Relaxed structures: MnPdO4

One point defect at a time was put into MnPdO4: O vacancy (next to 1 Mn and 2 Pd); O vacancy (next to 2 Mn and 1 Pd); Pd-on-Mn antisite. The perfect cell has 36 atoms. Its lattice was held, and the atoms relaxed.

MnPdO4 (C2/m), spin-polarized, not the ground state, relaxed in r2SCAN+rVV10:
{"group": "C2/m", "cell": {"a": 10.029, "b": 2.933, "c": 5.121, "beta": 120.4}, "sites": [["Mn", "2a", 0, 0, 0], ["O", "4i", 0.1102, 0.5, 0.2633], ["O", "4i", 0.1128, 0, 0.7937], ["Pd", "2d", 0, 0.5, 0.5]]}

MnPdO4 (C2/m), spin-polarized, not the ground state, relaxed in rVV10:
{"group": "C2/m", "cell": {"a": 10.049, "b": 2.989, "c": 5.227, "beta": 120.91}, "sites": [["Mn", "2a", 0, 0, 0], ["O", "4i", 0.1117, 0.5, 0.2634], ["O", "4i", 0.1145, 0, 0.7968], ["Pd", "2d", 0, 0.5, 0.5]]}

A neutral O vacancy (next to 1 Mn and 2 Pd) in MnPdO4 (C2/m), 36-atom cell, spin-polarized, not the ground state, relaxed in r2SCAN+rVV10:
35
Lattice="2.6477 -4.3996 4.2865 -2.6477 -4.3996 -4.2865 7.3679 -4.3996 -4.8038" pbc="T T T"
Pd 3.524 -7.426 -6.813
O 1.875 -7.375 -5.688
O 3.98 -5.918 -5.527
Mn 7.375 -10.266 -4.785
Mn 7.375 -7.332 -4.785
Mn 2.376 -5.874 -4.555
O 5.776 -10.213 -3.804
O 5.776 -7.385 -3.804
O 5.72 -4.4 -3.832
O 7.839 -11.76 -3.665
O 7.89 -8.799 -3.656
O 7.839 -5.839 -3.665
O 0.746 -5.864 -3.552
O 2.838 -7.346 -3.418
O 2.843 -4.4 -3.414
Pd 6.235 -8.799 -2.503
Pd 6.172 -5.773 -2.527
Pd 1.174 -7.328 -2.273
Pd 1.183 -4.4 -2.276
O 4.554 -8.799 -1.406
O 4.523 -5.823 -1.401
O 6.628 -7.281 -1.24
O -0.485 -7.318 -1.141
O -0.474 -4.4 -1.125
O -0.485 -1.481 -1.141
O 1.609 -8.799 -1
O 1.625 -5.875 -1.005
O 1.625 -2.924 -1.005
Mn 5.024 -7.325 -0.269
Mn 4.914 -4.4 -0.262
O 3.394 -7.335 0.735
O 3.354 -4.4 0.732
O 5.486 -5.853 0.868
Pd 3.821 -5.871 2.013
Mn 2.644 -4.4 4.276

A neutral O vacancy (next to 1 Mn and 2 Pd) in MnPdO4 (C2/m), 36-atom cell, spin-polarized, not the ground state, relaxed in rVV10:
35
Lattice="2.6109 -4.483 4.3328 -2.6109 -4.483 -4.3328 7.4193 -4.483 -4.9505" pbc="T T T"
Pd 3.596 -7.568 -6.955
O 1.923 -7.525 -5.794
O 4.045 -6.029 -5.643
Mn 7.42 -10.461 -4.933
Mn 7.42 -7.471 -4.933
Mn 2.427 -5.985 -4.648
O 5.756 -4.483 -3.955
O 5.806 -10.403 -3.941
O 5.806 -7.529 -3.941
O 7.895 -11.98 -3.799
O 7.944 -8.966 -3.793
O 7.895 -5.952 -3.799
O 0.774 -5.976 -3.631
O 2.887 -7.486 -3.5
O 2.895 -4.483 -3.495
Pd 6.262 -8.966 -2.604
Pd 6.207 -5.881 -2.622
Pd 1.195 -7.466 -2.319
Pd 1.205 -4.483 -2.324
O 4.559 -8.966 -1.467
O 4.533 -5.924 -1.462
O 6.656 -7.42 -1.31
O -0.492 -7.458 -1.155
O -0.492 -1.508 -1.155
O -0.481 -4.483 -1.144
O 1.628 -8.966 -1.016
O 1.643 -5.986 -1.022
O 1.643 -2.98 -1.022
Mn 5.038 -7.464 -0.315
Mn 4.903 -4.483 -0.308
O 3.385 -7.473 0.702
O 3.338 -4.483 0.701
O 5.498 -5.963 0.833
Pd 3.806 -5.983 2.014
Mn 2.609 -4.483 4.325

A neutral O vacancy (next to 2 Mn and 1 Pd) in MnPdO4 (C2/m), 36-atom cell, spin-polarized, not the ground state, relaxed in r2SCAN+rVV10:
35
Lattice="2.6477 -4.3996 4.2865 -2.6477 -4.3996 -4.2865 7.3679 -4.3996 -4.8038" pbc="T T T"
Pd 3.522 -7.335 -6.822
O 1.871 -7.341 -5.691
O 3.983 -8.799 -5.551
O 3.963 -5.864 -5.573
Mn 2.357 -5.841 -4.537
Mn -2.64 -4.4 -4.287
O 5.744 -10.276 -3.838
O 7.805 -8.799 -3.757
O 5.744 -7.322 -3.838
O 5.752 -4.4 -3.826
O 7.873 -11.766 -3.622
O 7.873 -5.833 -3.622
O 0.748 -5.86 -3.523
O 2.912 -4.4 -3.499
O 2.846 -7.325 -3.408
Pd 6.162 -8.799 -2.562
Pd 6.17 -5.863 -2.536
Pd 1.196 -7.333 -2.269
Pd 1.106 -4.4 -2.183
O 4.508 -8.799 -1.424
O 4.518 -5.858 -1.405
O 6.611 -7.335 -1.286
O -0.473 -7.348 -1.129
O -0.473 -1.451 -1.129
O 1.631 -8.799 -0.982
O 1.595 -5.871 -0.962
O 1.595 -2.928 -0.962
Mn 5.004 -7.358 -0.251
Mn 5.008 -4.4 -0.264
Mn 0.049 -5.942 0.036
Mn 0.049 -2.857 0.036
O 3.404 -4.4 0.743
O 3.395 -7.339 0.764
O 5.494 -5.874 0.878
Pd 3.844 -5.866 2.017

A neutral O vacancy (next to 2 Mn and 1 Pd) in MnPdO4 (C2/m), 36-atom cell, spin-polarized, not the ground state, relaxed in rVV10:
35
Lattice="2.6109 -4.483 4.3328 -2.6109 -4.483 -4.3328 7.4193 -4.483 -4.9505" pbc="T T T"
Pd 3.587 -7.474 -6.965
O 1.911 -7.482 -5.802
O 4.049 -8.966 -5.665
O 4.025 -5.973 -5.692
Mn 2.404 -5.944 -4.63
O 5.776 -10.473 -3.971
O 5.776 -7.459 -3.971
O 5.789 -4.483 -3.956
O 7.855 -8.966 -3.902
O 7.933 -11.982 -3.754
O 7.933 -5.95 -3.754
O 0.774 -5.967 -3.598
O 2.975 -4.483 -3.604
O 2.894 -7.461 -3.492
Pd 6.187 -8.966 -2.666
Pd 6.198 -5.975 -2.632
Pd 1.218 -7.471 -2.319
Pd 1.105 -4.483 -2.222
O 4.505 -8.966 -1.493
O 4.522 -5.967 -1.469
O 6.636 -7.476 -1.359
O -0.478 -7.489 -1.136
O -0.478 -1.477 -1.136
O 1.651 -8.966 -1.001
O 1.6 -5.977 -0.977
O 1.6 -2.989 -0.977
Mn 5.015 -7.505 -0.297
Mn 5.014 -4.483 -0.317
Mn 0.007 -8.966 -0.002
Mn 0.057 -6.067 0.047
Mn 0.057 -2.899 0.047
O 3.385 -7.482 0.735
O 3.393 -4.483 0.711
O 5.505 -5.988 0.841
Pd 3.829 -5.978 2.014

A neutral Pd-on-Mn antisite in MnPdO4 (C2/m), 36-atom cell, spin-polarized, not the ground state, relaxed in r2SCAN+rVV10:
{"group": "C2/m", "cell": {"a": 10.077, "b": 8.799, "c": 10.029, "beta": 118.75}, "sites": [["Mn", "2d", 0, 0.5, 0.5], ["Mn", "4g", 0, 0.3361, 0], ["Mn", "4h", 0, 0.1663, 0.5], ["O", "4i", 0.102, 0.5, 0.7151], ["O", "4i", 0.1097, 0, 0.2256], ["O", "4i", 0.1319, 0, 0.5215], ["O", "4i", 0.1328, 0.5, 0.0217], ["O", "8j", 0.1019, 0.1655, 0.7157], ["O", "8j", 0.1034, 0.3341, 0.2168], ["O", "8j", 0.1309, 0.333, 0.52], ["O", "8j", 0.1366, 0.175, 0.024], ["Pd", "2a", 0, 0, 0], ["Pd", "4i", 0.2495, 0, 0.7497], ["Pd", "8j", 0.2478, 0.3318, 0.7476]]}

A neutral Pd-on-Mn antisite in MnPdO4 (C2/m), 36-atom cell, spin-polarized, not the ground state, relaxed in rVV10:
{"group": "C2/m", "cell": {"a": 10.117, "b": 8.966, "c": 10.049, "beta": 117.55}, "sites": [["Mn", "2d", 0, 0.5, 0.5], ["Mn", "4g", 0, 0.3364, 0], ["Mn", "4h", 0, 0.1663, 0.5], ["O", "4i", 0.1005, 0.5, 0.715], ["O", "4i", 0.1088, 0, 0.2269], ["O", "4i", 0.1319, 0, 0.52], ["O", "4i", 0.1329, 0.5, 0.0202], ["O", "8j", 0.1004, 0.1653, 0.7157], ["O", "8j", 0.1018, 0.3342, 0.217], ["O", "8j", 0.1309, 0.333, 0.5183], ["O", "8j", 0.1369, 0.176, 0.0227], ["Pd", "2a", 0, 0, 0], ["Pd", "4i", 0.2495, 0, 0.7496], ["Pd", "8j", 0.2478, 0.3317, 0.7473]]}
